Relaxed structures: Hg2Zn2OF6

One point defect at a time was put into Hg2Zn2OF6: O vacancy; F vacancy; Ar interstitial. The perfect cell has 44 atoms. Its lattice was held, and the atoms relaxed.

Hg2Zn2OF6 (Fd-3m), relaxed in r2SCAN (our DFT code):
{"group": "Fd-3m", "origin": 2, "cell": {"a": 10.426}, "sites": [["F", "48f", 0.0754, 0.375, 0.875], ["Hg", "16c", 0, 0, 0], ["O", "8a", 0.125, 0.125, 0.125], ["Zn", "16d", 0, 0, 0.5]]}

Hg2Zn2OF6 (Fd-3m), relaxed in PBEsol (our DFT code):
{"group": "Fd-3m", "origin": 2, "cell": {"a": 10.42}, "sites": [["F", "48f", 0.0762, 0.375, 0.875], ["Hg", "16c", 0, 0, 0], ["O", "8a", 0.125, 0.125, 0.125], ["Zn", "16d", 0, 0, 0.5]]}

Hg2Zn2OF6 (Fd-3m), relaxed in r2SCAN+D4 (our DFT code):
{"group": "Fd-3m", "origin": 2, "cell": {"a": 10.402}, "sites": [["F", "48f", 0.0755, 0.375, 0.875], ["Hg", "16c", 0, 0, 0], ["O", "8a", 0.125, 0.125, 0.125], ["Zn", "16d", 0, 0, 0.5]]}

Hg2Zn2OF6 (Fd-3m), relaxed in WC (SIESTA):
{"group": "Fd-3m", "origin": 2, "cell": {"a": 10.413}, "sites": [["F", "48f", 0.0778, 0.375, 0.875], ["Hg", "16c", 0, 0, 0], ["O", "8a", 0.125, 0.125, 0.125], ["Zn", "16d", 0, 0, 0.5]]}

A neutral O vacancy in Hg2Zn2OF6 (Fd-3m), 44-atom cell, relaxed in r2SCAN (our DFT code):
43
Lattice="0 -5.2129 -5.2129 0 -5.2129 5.2129 -10.4258 0 0" pbc="T T T"
Hg -3.939 -4.008 -3.898
Zn -9.154 -3.926 -3.888
F -0.123 -5.123 -3.136
F -2.672 -5.768 -2.647
F -7.798 -4.667 -2.604
F -5.575 -2.658 -2.566
F -5.202 -5.262 -2.089
Hg -1.873 -3.111 -2.113
Zn -3.889 -6.553 -1.278
Hg -9.034 -6.514 -1.306
Zn -6.486 -3.936 -1.288
Zn -9.154 -1.336 -1.298
Hg -3.939 -1.326 -1.216
F -7.798 -2.619 -0.557
F -2.556 -7.814 -0.403
F -0.123 -2.087 -0.101
F -10.424 -8.344 -0.007
F -7.101 -5.259 0.035
O -10.085 -5.215 -0.009
F -3.116 -5.224 0
F -5.202 -3.135 0.038
F -8.406 -0.043 0.032
O -5.332 -0.034 0.023
F -5.124 -7.392 0.078
F -2.672 -2.577 0.544
F -7.749 -7.891 0.577
Hg -1.18 -6.277 1.054
Hg -9.034 -3.918 1.29
Zn -3.889 -3.946 1.329
Hg -6.56 -1.324 1.313
Zn -1.293 -1.311 1.301
Zn -6.462 -6.577 1.353
F -5.124 -5.301 2.168
F -9.949 -7.772 2.548
F -2.556 -4.82 2.591
O -7.83 -2.617 2.606
F -0.541 -2.614 2.603
F -7.749 -5.801 2.668
F -4.675 -2.7 2.689
F -10.424 -5.216 3.12
Hg -6.565 -3.943 3.932
Zn -1.286 -3.919 3.908
F -2.181 -5.205 5.194

A neutral O vacancy in Hg2Zn2OF6 (Fd-3m), 44-atom cell, relaxed in PBEsol (our DFT code):
43
Lattice="0 -5.2099 -5.2099 0 -5.2099 5.2099 -10.4198 0 0" pbc="T T T"
Hg -3.944 -4.012 -3.903
Zn -9.153 -3.931 -3.88
F -0.125 -5.123 -3.128
F -2.672 -5.739 -2.649
F -7.796 -4.678 -2.597
F -5.552 -2.66 -2.561
Hg -1.891 -3.051 -2.17
F -5.204 -5.263 -2.098
Hg -9.017 -6.521 -1.293
Zn -3.885 -6.548 -1.281
Zn -6.481 -3.935 -1.286
Zn -9.153 -1.34 -1.29
Hg -3.944 -1.318 -1.209
F -7.796 -2.624 -0.543
F -2.55 -7.804 -0.4
F -0.125 -2.093 -0.098
F -10.415 -8.332 -0.006
F -7.097 -5.26 0.039
O -10.062 -5.217 -0.004
F -3.114 -5.224 0.004
F -5.204 -3.123 0.042
F -8.391 -0.045 0.034
O -5.338 -0.036 0.025
F -5.12 -7.4 0.075
F -2.672 -2.571 0.518
F -7.744 -7.893 0.583
Hg -1.178 -6.261 1.04
Hg -9.017 -3.927 1.3
Zn -3.885 -3.94 1.327
Hg -6.563 -1.325 1.314
Zn -1.293 -1.309 1.298
Zn -6.452 -6.578 1.357
F -5.12 -5.296 2.18
F -9.968 -7.782 2.561
F -2.55 -4.821 2.583
O -7.824 -2.622 2.611
F -0.53 -2.61 2.599
F -7.744 -5.804 2.672
F -4.678 -2.694 2.683
F -10.415 -5.214 3.111
Hg -6.563 -3.944 3.933
Zn -1.282 -3.914 3.903
F -2.191 -5.197 5.186

A neutral O vacancy in Hg2Zn2OF6 (Fd-3m), 44-atom cell, relaxed in r2SCAN+D4 (our DFT code):
43
Lattice="0 -5.201 -5.201 0 -5.201 5.201 -10.4019 0 0" pbc="T T T"
Hg -3.926 -3.993 -3.887
Zn -9.132 -3.917 -3.879
F -0.126 -5.108 -3.122
F -2.662 -5.756 -2.639
F -7.779 -4.657 -2.6
F -5.564 -2.65 -2.562
F -5.188 -5.248 -2.085
Hg -1.867 -3.121 -2.091
Hg -9.019 -6.496 -1.305
Zn -3.878 -6.536 -1.274
Zn -6.471 -3.926 -1.286
Zn -9.132 -1.333 -1.295
Hg -3.926 -1.325 -1.219
F -7.779 -2.612 -0.555
F -2.553 -7.799 -0.398
F -0.126 -2.09 -0.104
F 0 -8.325 -0.006
O -10.076 -5.198 -0.014
F -7.091 -5.245 0.033
F -3.099 -5.206 -0.006
F -5.188 -3.127 0.036
F -8.388 -0.045 0.034
O -5.314 -0.033 0.022
F -5.113 -7.372 0.076
F -2.662 -2.573 0.545
F -7.733 -7.872 0.572
Hg -1.177 -6.274 1.063
Zn -6.451 -6.561 1.349
Hg -9.019 -3.907 1.284
Zn -3.878 -3.938 1.325
Hg -6.541 -1.321 1.31
Zn -1.287 -1.308 1.297
F -5.113 -5.288 2.16
F -9.924 -7.754 2.542
F -2.553 -4.813 2.587
O -7.813 -2.61 2.599
F -0.538 -2.608 2.597
F -7.733 -5.784 2.66
F -4.664 -2.692 2.681
F 0 -5.206 3.113
Hg -6.549 -3.933 3.922
Zn -1.285 -3.911 3.9
F -2.173 -5.195 5.184

A neutral F vacancy in Hg2Zn2OF6 (Fd-3m), 44-atom cell, relaxed in r2SCAN (our DFT code):
{"group": "Pmm2", "cell": {"a": 7.372, "b": 7.372, "c": 10.426}, "sites": [["F", "1a", 0, 0, 0.197], ["F", "1a", 0, 0, 0.7888], ["F", "1b", 0, 0.5, 0.0473], ["F", "1b", 0, 0.5, 0.4485], ["F", "1c", 0.5, 0, 0.5489], ["F", "1d", 0.5, 0.5, 0.3031], ["F", "1d", 0.5, 0.5, 0.6972], ["F", "4i", 0.1977, 0.3022, 0.2495], ["F", "4i", 0.2047, 0.1893, 0.0007], ["F", "4i", 0.2986, 0.3005, 0.5018], ["F", "4i", 0.3117, 0.1945, 0.7575], ["Hg", "2e", 0.2494, 0, 0.3734], ["Hg", "2f", 0.2517, 0.5, 0.8735], ["Hg", "2g", 0, 0.2534, 0.6203], ["Hg", "2h", 0.5, 0.2543, 0.1294], ["O", "1a", 0, 0, 0.499], ["O", "1b", 0, 0.5, 0.7478], ["O", "1c", 0.5, 0, 0.2472], ["O", "1d", 0.5, 0.5, 0.0011], ["Zn", "2e", 0.2363, 0, 0.8719], ["Zn", "2f", 0.2496, 0.5, 0.3756], ["Zn", "2g", 0, 0.2505, 0.1246], ["Zn", "2h", 0.5, 0.2493, 0.6237]]}

A neutral F vacancy in Hg2Zn2OF6 (Fd-3m), 44-atom cell, relaxed in PBEsol (our DFT code):
{"group": "Pmm2", "cell": {"a": 7.368, "b": 7.368, "c": 10.42}, "sites": [["F", "1a", 0, 0, 0.1977], ["F", "1a", 0, 0, 0.7876], ["F", "1b", 0, 0.5, 0.0461], ["F", "1b", 0, 0.5, 0.4495], ["F", "1c", 0.5, 0, 0.5476], ["F", "1d", 0.5, 0.5, 0.3026], ["F", "1d", 0.5, 0.5, 0.6978], ["F", "4i", 0.1986, 0.3014, 0.2494], ["F", "4i", 0.2069, 0.1897, 0.0013], ["F", "4i", 0.2976, 0.2995, 0.5017], ["F", "4i", 0.3111, 0.1956, 0.7576], ["Hg", "2e", 0.2492, 0, 0.3733], ["Hg", "2f", 0.2519, 0.5, 0.8734], ["Hg", "2g", 0, 0.2534, 0.6203], ["Hg", "2h", 0.5, 0.2548, 0.1299], ["O", "1a", 0, 0, 0.4989], ["O", "1b", 0, 0.5, 0.7479], ["O", "1c", 0.5, 0, 0.2472], ["O", "1d", 0.5, 0.5, 0.0014], ["Zn", "2e", 0.2361, 0, 0.8718], ["Zn", "2f", 0.2494, 0.5, 0.3757], ["Zn", "2g", 0, 0.2503, 0.1242], ["Zn", "2h", 0.5, 0.2491, 0.6236]]}

A neutral F vacancy in Hg2Zn2OF6 (Fd-3m), 44-atom cell, relaxed in r2SCAN+D4 (our DFT code):
{"group": "Pmm2", "cell": {"a": 7.355, "b": 7.355, "c": 10.402}, "sites": [["F", "1a", 0, 0, 0.1971], ["F", "1a", 0, 0, 0.7895], ["F", "1b", 0, 0.5, 0.0472], ["F", "1b", 0, 0.5, 0.4487], ["F", "1c", 0.5, 0, 0.5486], ["F", "1d", 0.5, 0.5, 0.3029], ["F", "1d", 0.5, 0.5, 0.697], ["F", "4i", 0.1978, 0.302, 0.2495], ["F", "4i", 0.2052, 0.1894, 0.0009], ["F", "4i", 0.2985, 0.3003, 0.5016], ["F", "4i", 0.3117, 0.1945, 0.7574], ["Hg", "2e", 0.2493, 0, 0.3734], ["Hg", "2f", 0.2517, 0.5, 0.8735], ["Hg", "2g", 0, 0.2532, 0.6206], ["Hg", "2h", 0.5, 0.2542, 0.1292], ["O", "1a", 0, 0, 0.4993], ["O", "1b", 0, 0.5, 0.7479], ["O", "1c", 0.5, 0, 0.2471], ["O", "1d", 0.5, 0.5, 0.0011], ["Zn", "2e", 0.237, 0, 0.8721], ["Zn", "2f", 0.2495, 0.5, 0.3756], ["Zn", "2g", 0, 0.2505, 0.1245], ["Zn", "2h", 0.5, 0.2493, 0.6235]]}

A neutral F vacancy in Hg2Zn2OF6 (Fd-3m), 44-atom cell, relaxed in WC (SIESTA):
{"group": "Pmm2", "cell": {"a": 7.363, "b": 7.363, "c": 10.413}, "sites": [["F", "1a", 0, 0, 0.1991], ["F", "1a", 0, 0, 0.7875], ["F", "1b", 0, 0.5, 0.044], ["F", "1b", 0, 0.5, 0.452], ["F", "1c", 0.5, 0, 0.5456], ["F", "1d", 0.5, 0.5, 0.3015], ["F", "1d", 0.5, 0.5, 0.6991], ["F", "4i", 0.2001, 0.2997, 0.2494], ["F", "4i", 0.2098, 0.1916, 0.0016], ["F", "4i", 0.2956, 0.2973, 0.5013], ["F", "4i", 0.3091, 0.1979, 0.7571], ["Hg", "2e", 0.2489, 0, 0.3732], ["Hg", "2f", 0.2521, 0.5, 0.8735], ["Hg", "2g", 0, 0.253, 0.6215], ["Hg", "2h", 0.5, 0.255, 0.1301], ["O", "1a", 0, 0, 0.4995], ["O", "1b", 0, 0.5, 0.749], ["O", "1c", 0.5, 0, 0.2473], ["O", "1d", 0.5, 0.5, 0.001], ["Zn", "2e", 0.2378, 0, 0.872], ["Zn", "2f", 0.2489, 0.5, 0.3757], ["Zn", "2g", 0, 0.2503, 0.1239], ["Zn", "2h", 0.5, 0.2493, 0.6227]]}

A neutral Ar interstitial in Hg2Zn2OF6 (Fd-3m), 44-atom cell, relaxed in r2SCAN (our DFT code):
45
Lattice="0 -5.2129 -5.2129 0 -5.2129 5.2129 -10.4258 0 0" pbc="T T T"
O -5.193 -5.198 -5.181
F -8.369 -5.356 -5.024
Hg -6.502 -6.498 -3.883
Zn -1.39 -6.447 -3.931
Zn -9.044 -3.94 -3.837
F -0.062 -5.176 -3.204
O -7.888 -7.786 -2.599
F -0.574 -7.76 -2.619
F -2.668 -5.695 -2.64
F -4.751 -7.844 -2.534
F -5.542 -2.675 -2.49
F -7.835 -4.778 -2.42
F -9.754 -2.852 -2.316
F -5.222 -5.242 -2.138
Hg -9.304 -6.398 -1.519
Hg -1.454 -3.742 -1.421
Hg -6.53 -9.088 -1.293
Zn -1.21 -9.114 -1.266
Zn -3.915 -6.504 -1.322
Zn -6.441 -3.943 -1.224
Zn -9.045 -1.329 -1.229
F -2.503 -7.739 -0.583
F -7.834 -2.743 -0.393
O -0.295 -4.996 -0.165
F -2.116 -10.351 -0.026
F -10.272 -8.364 -0.018
F -3.276 -5.119 -0.046
F -0.063 -1.959 0.009
F -5.055 -7.325 0.06
F -6.937 -5.278 0.114
F -5.223 -3.028 0.076
F -2.669 -2.524 0.532
F -7.352 -8.244 0.773
Ar -9.005 -6.361 1.187
Hg -1.502 -6.328 1.166
Hg -9.303 -3.651 1.227
Hg -3.915 -9.109 1.284
Zn -3.917 -3.843 1.338
Zn -6.308 -6.589 1.423
F -5.057 -5.225 2.16
O -2.622 -7.68 2.515
F -2.507 -4.582 2.576
F -7.357 -5.936 3.073
F -10.278 -5.154 3.191
Hg -3.915 -6.45 3.944

A neutral Ar interstitial in Hg2Zn2OF6 (Fd-3m), 44-atom cell, relaxed in r2SCAN+D4 (our DFT code):
45
Lattice="0 -5.201 -5.201 0 -5.201 5.201 -10.4019 0 0" pbc="T T T"
O -5.181 -5.182 -5.173
F -8.351 -5.343 -5.012
Hg -6.487 -6.481 -3.875
Zn -1.386 -6.434 -3.921
Zn -9.024 -3.931 -3.827
F -0.063 -5.164 -3.195
O -7.871 -7.768 -2.59
F -0.573 -7.744 -2.612
F -2.661 -5.68 -2.635
F -4.741 -7.822 -2.532
F -5.525 -2.667 -2.486
F -7.815 -4.769 -2.417
F -9.732 -2.853 -2.302
F -5.211 -5.228 -2.136
Hg -9.28 -6.383 -1.509
Hg -1.451 -3.736 -1.418
Hg -6.516 -9.064 -1.292
Zn -1.208 -9.094 -1.262
Zn -3.906 -6.487 -1.321
Zn -6.426 -3.931 -1.223
Zn -9.025 -1.327 -1.225
F -2.501 -7.723 -0.582
F -7.814 -2.736 -0.388
O -0.29 -4.989 -0.163
F -2.112 -10.329 -0.026
F -10.252 -8.343 -0.014
F -3.265 -5.106 -0.048
F -0.064 -1.958 0.009
F -5.048 -7.304 0.056
F -6.932 -5.264 0.112
F -5.211 -3.018 0.074
F -2.662 -2.519 0.526
F -7.332 -8.229 0.776
Ar -8.984 -6.353 1.194
Hg -1.494 -6.317 1.164
Hg -9.279 -3.648 1.226
Hg -3.905 -9.085 1.278
Zn -3.907 -3.833 1.333
Zn -6.297 -6.572 1.418
F -5.049 -5.21 2.15
O -2.616 -7.66 2.506
F -2.503 -4.572 2.57
F -7.335 -5.928 3.071
F -10.255 -5.143 3.185
Hg -3.905 -6.431 3.932
